Relaxed structures: In4P2AsSb

Hydrostatic pressure was applied to In4P2AsSb. The atoms and the lattice relaxed at each pressure.

In4P2AsSb (P3m1), at 1 GPa, relaxed in r2SCAN (our DFT code):
{"group": "P3m1", "cell": {"a": 4.289, "c": 14.161}, "sites": [["As", "1a", 0, 0, 0.6977], ["In", "1a", 0, 0, 0.5127], ["In", "1a", 0, 0, 0.9966], ["In", "1b", "1/3", "2/3", 0.2326], ["In", "1b", "1/3", "2/3", 0.7604], ["P", "1a", 0, 0, 0.1776], ["P", "1b", "1/3", "2/3", 0.9411], ["Sb", "1b", "1/3", "2/3", 0.4314]]}

In4P2AsSb (P3m1), at 1 GPa, relaxed in PBEsol (our DFT code):
{"group": "P3m1", "cell": {"a": 4.27, "c": 14.069}, "sites": [["As", "1a", 0, 0, 0.6985], ["In", "1a", 0, 0, 0.5133], ["In", "1a", 0, 0, 0.9959], ["In", "1b", "1/3", "2/3", 0.2309], ["In", "1b", "1/3", "2/3", 0.7613], ["P", "1a", 0, 0, 0.1775], ["P", "1b", "1/3", "2/3", 0.9421], ["Sb", "1b", "1/3", "2/3", 0.4305]]}

In4P2AsSb (P3m1), at 2 GPa, relaxed in r2SCAN (our DFT code):
{"group": "P3m1", "cell": {"a": 4.266, "c": 14.091}, "sites": [["As", "1a", 0, 0, 0.6977], ["In", "1a", 0, 0, 0.5129], ["In", "1a", 0, 0, 0.9966], ["In", "1b", "1/3", "2/3", 0.2325], ["In", "1b", "1/3", "2/3", 0.7605], ["P", "1a", 0, 0, 0.1776], ["P", "1b", "1/3", "2/3", 0.9412], ["Sb", "1b", "1/3", "2/3", 0.4311]]}

In4P2AsSb (P3m1), at 2 GPa, relaxed in PBEsol (our DFT code):
{"group": "P3m1", "cell": {"a": 4.247, "c": 13.999}, "sites": [["As", "1a", 0, 0, 0.6985], ["In", "1a", 0, 0, 0.5134], ["In", "1a", 0, 0, 0.9959], ["In", "1b", "1/3", "2/3", 0.2309], ["In", "1b", "1/3", "2/3", 0.7614], ["P", "1a", 0, 0, 0.1776], ["P", "1b", "1/3", "2/3", 0.9422], ["Sb", "1b", "1/3", "2/3", 0.4302]]}

In4P2AsSb (P3m1), at 4 GPa, relaxed in r2SCAN (our DFT code):
{"group": "P3m1", "cell": {"a": 4.224, "c": 13.971}, "sites": [["As", "1a", 0, 0, 0.6978], ["In", "1a", 0, 0, 0.5132], ["In", "1a", 0, 0, 0.9966], ["In", "1b", "1/3", "2/3", 0.2323], ["In", "1b", "1/3", "2/3", 0.7606], ["P", "1a", 0, 0, 0.1777], ["P", "1b", "1/3", "2/3", 0.9413], ["Sb", "1b", "1/3", "2/3", 0.4305]]}

In4P2AsSb (P3m1), at 4 GPa, relaxed in PBEsol (our DFT code):
{"group": "P3m1", "cell": {"a": 4.204, "c": 13.877}, "sites": [["As", "1a", 0, 0, 0.6985], ["In", "1a", 0, 0, 0.5137], ["In", "1a", 0, 0, 0.9959], ["In", "1b", "1/3", "2/3", 0.2307], ["In", "1b", "1/3", "2/3", 0.7616], ["P", "1a", 0, 0, 0.1776], ["P", "1b", "1/3", "2/3", 0.9424], ["Sb", "1b", "1/3", "2/3", 0.4296]]}

In4P2AsSb (P3m1), at 4 GPa, relaxed in vdW-DF2 (VASP):
{"group": "P3m1", "cell": {"a": 4.355, "c": 14.416}, "sites": [["As", "1a", 0, 0, 0.6982], ["In", "1a", 0, 0, 0.5131], ["In", "1a", 0, 0, 0.9964], ["In", "1b", "1/3", "2/3", 0.2311], ["In", "1b", "1/3", "2/3", 0.7621], ["P", "1a", 0, 0, 0.1771], ["P", "1b", "1/3", "2/3", 0.9421], ["Sb", "1b", "1/3", "2/3", 0.4299]]}

In4P2AsSb (P3m1), at 4 GPa, relaxed in LDA (CP2K):
{"group": "P3m1", "cell": {"a": 4.18, "c": 13.797}, "sites": [["As", "1a", 0, 0, 0.6982], ["In", "1a", 0, 0, 0.5132], ["In", "1a", 0, 0, 0.9961], ["In", "1b", "1/3", "2/3", 0.2312], ["In", "1b", "1/3", "2/3", 0.7614], ["P", "1a", 0, 0, 0.1778], ["P", "1b", "1/3", "2/3", 0.9423], ["Sb", "1b", "1/3", "2/3", 0.4299]]}
